Relaxed structures: ZnTe

In ZnTe, one Te atom in 16 was replaced by As or Sb. All runs used one cell of 32 atoms, in which the atoms and the lattice relaxed.

Sb substituting for Te in ZnTe (F-43m), 1 in 16, relaxed in PBEsol (VASP):
{"group": "I-43m", "cell": {"a": 12.127}, "sites": [["Sb", "2a", 0, 0, 0], ["Te", "6b", 0, 0, 0.5], ["Te", "24g", 0.0007, 0.25, 0.25], ["Zn", "8c", 0.122, 0.122, 0.122], ["Zn", "24g", 0.1249, 0.1249, 0.6257]]}
